Crystal record: Sc4GeN3 (P63/mmc)

The starting structure is a calculated one from the Open Quantum Materials Database.

Our DFT code relaxed the cell in r2SCAN, with our DFT code's soft PAW datasets, plane waves to 500 eV, Gaussian smearing of 0.1 eV. A copy was also relaxed with PBEsol (our DFT code), the machine-learned potential PET-OMat-S and the hybrid HSE06 (our DFT code).

Computing times, on virtual CPUs of a shared AMD EPYC server
Method | k-points | One run
r2SCAN (our DFT code) | 11×11×1 | 41 s on 1 CPU
r2SCAN (VASP) | 11×11×1 | not given
PBEsol (our DFT code) | 11×11×1 | 27 s on 1 CPU
r2SCAN+SOC (our DFT code) | 11×11×1 | 48 s on 2 CPUs
HSE06 (our DFT code) | 10×10×1 | 58 s on 4 CPUs
PET-OMat-S | n/a | under 1 s on 1 CPU
One run is the wall time to compute the 16-atom cell from scratch, at fixed geometry with those k-points, plus any analysis of its bands, orbitals and charges, which differs between methods.

HSE06 tends to make a metal's bands too wide and its moments too large, so a GGA is often nearer to measurement. The density of states is a broadened average over interpolated bands, and can be 20% or more from the value at the Fermi level itself.

data_Sc4GeN3
_symmetry_space_group_name_H-M 'P63/mmc'
_symmetry_Int_Tables_number 194
_cell_length_a 3.211
_cell_length_b 3.211
_cell_length_c 23.881
_cell_angle_alpha 90
_cell_angle_beta 90
_cell_angle_gamma 120
loop_
_atom_site_label
_atom_site_fract_x
_atom_site_fract_y
_atom_site_fract_z
N1 0 0 0
N2 0.6667 0.3333 0.1106
Sc1 0 0 0.1582
Sc2 0.3333 0.6667 0.0526
Ge1 0.3333 0.6667 0.25

Method | Formation energy (eV/atom) | Bulk modulus (GPa) | Density of states within 0.4 eV of E_F (states/eV per atom) | Shear modulus (GPa)
r2SCAN | −1.848 | n/a | 0.17 | n/a
PBEsol | −1.779 | 160 | 0.18 | 118
PET-OMat-S | −1.671 | 144 | n/a | 107
HSE06 | −1.770 | 163 | 0.14 | 121

At 0 K, PBEsol finds no imaginary vibration at the zone centre.